Relaxed structures: SnSi3

The amount of Ga in SnSi3 was varied, by putting it in place of one Sn atom in cells of 32 and 16 atoms. In each cell the atoms and the lattice relaxed.

Ga substituting for Sn in SnSi3 (Pmma), 12.5% Ga, relaxed in r2SCAN (VASP):
{"group": "Fmm2", "cell": {"a": 15.688, "b": 16.197, "c": 11.485}, "sites": [["Ga", "4a", 0, 0, 0.345], ["Si", "8b", 0.25, 0.25, 0.3789], ["Si", "8c", 0, 0.133, 0.2504], ["Si", "8c", 0, 0.1405, 0.7465], ["Si", "8c", 0, 0.2477, 0.3788], ["Si", "16e", 0.1239, 0.1392, 0.1307], ["Si", "16e", 0.1245, 0.1378, 0.6289], ["Si", "16e", 0.1247, 0.2497, 0.4969], ["Si", "16e", 0.2498, 0.1386, 0.2451], ["Sn", "4a", 0, 0, 0.8544], ["Sn", "8d", 0.1127, 0, 0.5154], ["Sn", "8d", 0.1271, 0, 0.0215], ["Sn", "8d", 0.2455, 0, 0.3556]]}

Ga substituting for Sn in SnSi3 (Pmma), 12.5% Ga, relaxed in PBEsol (GPAW):
{"group": "Fmm2", "cell": {"a": 15.487, "b": 16.239, "c": 11.51}, "sites": [["Ga", "4a", 0, 0, 0.3362], ["Si", "8b", 0.25, 0.25, 0.3782], ["Si", "8c", 0, 0.1351, 0.2482], ["Si", "8c", 0, 0.1413, 0.7485], ["Si", "8c", 0, 0.2471, 0.3794], ["Si", "16e", 0.1242, 0.1398, 0.1289], ["Si", "16e", 0.1244, 0.1385, 0.63], ["Si", "16e", 0.1251, 0.2491, 0.4969], ["Si", "16e", 0.2493, 0.1388, 0.2457], ["Sn", "4a", 0, 0, 0.8529], ["Sn", "8d", 0.107, 0, 0.5207], ["Sn", "8d", 0.1285, 0, 0.022], ["Sn", "8d", 0.241, 0, 0.3553]]}

Ga substituting for Sn in SnSi3 (Pmma), 25% Ga, relaxed in r2SCAN (VASP):
16
Lattice="-3.8562 0 -5.7599 3.8562 0 -5.7599 0 -8.0881 0" pbc="T T T"
Sn -0.964 0 -9.577
Si -0.964 -4.044 -9.292
Si 0.977 -4.044 -7.944
Sn 1.144 0 -7.714
Si -2.887 -5.853 -6.423
Si 0.959 -5.853 -6.423
Si -2.887 -2.235 -6.423
Si 0.959 -2.235 -6.423
Si 2.892 -5.831 -5.072
Si 2.892 -2.257 -5.072
Si -0.964 -5.926 -5.045
Si -0.964 -2.162 -5.045
Ga -0.964 0 -3.981
Si -0.964 -4.044 -3.584
Si 0.951 -4.044 -2.184
Sn 0.784 0 -1.954

Ga substituting for Sn in SnSi3 (Pmma), 25% Ga, relaxed in PBEsol (GPAW):
16
Lattice="-3.8429 0 -5.7573 3.8429 0 -5.7573 0 -8.0887 0" pbc="T T T"
Sn -0.961 0 -9.567
Si -0.961 -4.044 -9.284
Si 0.978 -4.044 -7.943
Sn 1.15 0 -7.701
Si -2.879 -5.852 -6.424
Si 0.958 -5.852 -6.424
Si -2.879 -2.237 -6.424
Si 0.958 -2.237 -6.424
Si 2.882 -5.832 -5.064
Si 2.882 -2.257 -5.064
Si -0.961 -5.917 -5.048
Si -0.961 -2.172 -5.048
Ga -0.961 0 -3.986
Si -0.961 -4.044 -3.588
Si 0.943 -4.044 -2.186
Sn 0.772 0 -1.944
